Relaxed structures: SnPtS2Se2

Biaxial strain was applied to a sheet of SnPtS2Se2 in its plane. Positive strain is tensile. Only the atoms relaxed in the strained cells.

A sheet of SnPtS2Se2, relaxed in PBE (GPAW):
6
Lattice="6.4255 0 0 0 3.7226 0 0 0 15.9159" pbc="T T F"
Se 2.015 0 6.495
Se 5.479 1.861 6.603
Pt 0 0 8.005
Sn 3.206 1.861 8.072
S 0.925 1.861 9.291
S 4.438 0 9.413

A sheet of SnPtS2Se2, -1.2% biaxial strain in its plane, relaxed in PBE (GPAW):
6
Lattice="6.3487 0 0 0 3.6778 0 0 0 15.9159" pbc="T T F"
Se 1.997 0 6.477
Se 5.407 1.839 6.583
Pt 0 0 8.004
Sn 3.168 1.839 8.074
S 0.917 1.839 9.309
S 4.382 0 9.433

A sheet of SnPtS2Se2, +1.2% biaxial strain in its plane, relaxed in PBE (GPAW):
6
Lattice="6.5029 0 0 0 3.7672 0 0 0 15.9159" pbc="T T F"
Se 2.034 0 6.514
Se 5.552 1.884 6.623
Pt 0 0 8.006
Sn 3.245 1.884 8.069
S 0.932 1.884 9.274
S 4.495 0 9.393

A sheet of SnPtS2Se2, +2.4% biaxial strain in its plane, relaxed in PBE (GPAW):
6
Lattice="6.5801 0 0 0 3.8118 0 0 0 15.9159" pbc="T T F"
Se 2.052 0 6.534
Se 5.625 1.906 6.641
Pt 6.579 0 8.006
Sn 3.283 1.906 8.067
S 0.939 1.906 9.258
S 4.552 0 9.374
